Relaxed structures: Sr2CoNbO6

In Sr2CoNbO6, one Co atom in 4 was replaced by Zn or Sn. All runs used one cell of 40 atoms, in which the atoms and the lattice relaxed.

Sr2CoNbO6 (Fm-3m), relaxed in GAM (VASP):
{"group": "Fm-3m", "cell": {"a": 7.887}, "sites": [["Co", "4a", 0, 0, 0], ["Nb", "4b", 0, 0, 0.5], ["O", "24e", 0, 0, 0.2481], ["Sr", "8c", 0.25, 0.25, 0.25]]}

Zn substituting for Co in Sr2CoNbO6 (Fm-3m), 1 in 4, spin-polarized, relaxed in r2SCAN (VASP) (doubtful: the cells may be in different spin or electronic states, so their differences needn't come from the stated change):
{"group": "Pm-3m", "cell": {"a": 7.927}, "sites": [["Co", "3c", 0, 0.5, 0.5], ["Nb", "1b", 0.5, 0.5, 0.5], ["Nb", "3d", 0, 0, 0.5], ["O", "6e", 0, 0, 0.257], ["O", "6f", 0.2506, 0.5, 0.5], ["O", "12h", 0, 0.2522, 0.5], ["Sr", "8g", 0.248, 0.248, 0.248], ["Zn", "1a", 0, 0, 0]]}

Zn substituting for Co in Sr2CoNbO6 (Fm-3m), 1 in 4, spin-polarized, relaxed in PBEsol (GPAW) (doubtful):
{"group": "Pm-3m", "cell": {"a": 7.778}, "sites": [["Co", "3c", 0, 0.5, 0.5], ["Nb", "1b", 0.5, 0.5, 0.5], ["Nb", "3d", 0, 0, 0.5], ["O", "6e", 0, 0, 0.2553], ["O", "6f", 0.2456, 0.5, 0.5], ["O", "12h", 0, 0.256, 0.5], ["Sr", "8g", 0.2476, 0.2476, 0.2476], ["Zn", "1a", 0, 0, 0]]}

Zn substituting for Co in Sr2CoNbO6 (Fm-3m), 1 in 4, spin-polarized, relaxed in GAM (VASP) (doubtful: the cells may be in different spin or electronic states, so their differences needn't come from the stated change):
{"group": "Pm-3m", "cell": {"a": 8.051}, "sites": [["Co", "3c", 0, 0.5, 0.5], ["Nb", "1b", 0.5, 0.5, 0.5], ["Nb", "3d", 0, 0, 0.5], ["O", "6e", 0, 0, 0.2593], ["O", "6f", 0.253, 0.5, 0.5], ["O", "12h", 0, 0.2499, 0.5], ["Sr", "8g", 0.2487, 0.2487, 0.2487], ["Zn", "1a", 0, 0, 0]]}

Sn substituting for Co in Sr2CoNbO6 (Fm-3m), 1 in 4, spin-polarized, relaxed in r2SCAN (VASP) (doubtful: the cells may be in different spin or electronic states, so their differences needn't come from the stated change):
{"group": "R-3", "cell": {"a": 11.291, "c": 13.693}, "sites": [["Co", "9e", 0, 0.5, 0], ["Nb", "3b", 0, 0, 0.5], ["Nb", "9d", 0, 0.5, 0.5], ["O", "18f", 0.0037, 0.7712, 0.2422], ["O", "18f", 0.0118, 0.7363, 0.7426], ["O", "18f", 0.0495, 0.883, 0.9145], ["O", "18f", 0.0758, 0.1657, 0.4169], ["Sn", "3a", 0, 0, 0], ["Sr", "6c", 0, 0, 0.252], ["Sr", "18f", 0.011, 0.5036, 0.2488]]}

Sn substituting for Co in Sr2CoNbO6 (Fm-3m), 1 in 4, spin-polarized, relaxed in PBEsol (GPAW) (doubtful):
{"group": "R-3", "cell": {"a": 11.082, "c": 13.507}, "sites": [["Co", "9e", 0, 0.5, 0], ["Nb", "3b", 0, 0, 0.5], ["Nb", "9d", 0, 0.5, 0.5], ["O", "18f", 0.0074, 0.7387, 0.7415], ["O", "18f", 0.0076, 0.7691, 0.2435], ["O", "18f", 0.0516, 0.8844, 0.9146], ["O", "18f", 0.0807, 0.1683, 0.4158], ["Sn", "3a", 0, 0, 0], ["Sr", "6c", 0, 0, 0.2542], ["Sr", "18f", 0.0128, 0.5052, 0.2484]]}

Sn substituting for Co in Sr2CoNbO6 (Fm-3m), 1 in 4, spin-polarized, relaxed in GAM (VASP) (doubtful: the cells may be in different spin or electronic states, so their differences needn't come from the stated change):
{"group": "R-3", "cell": {"a": 11.429, "c": 13.924}, "sites": [["Co", "9e", 0, 0.5, 0], ["Nb", "3b", 0, 0, 0.5], ["Nb", "9d", 0, 0.5, 0.5], ["O", "18f", 0.0026, 0.7726, 0.2411], ["O", "18f", 0.0137, 0.7358, 0.743], ["O", "18f", 0.0474, 0.8805, 0.9143], ["O", "18f", 0.0735, 0.1645, 0.4181], ["Sn", "3a", 0, 0, 0], ["Sr", "6c", 0, 0, 0.2527], ["Sr", "18f", 0.0122, 0.5038, 0.2492]]}
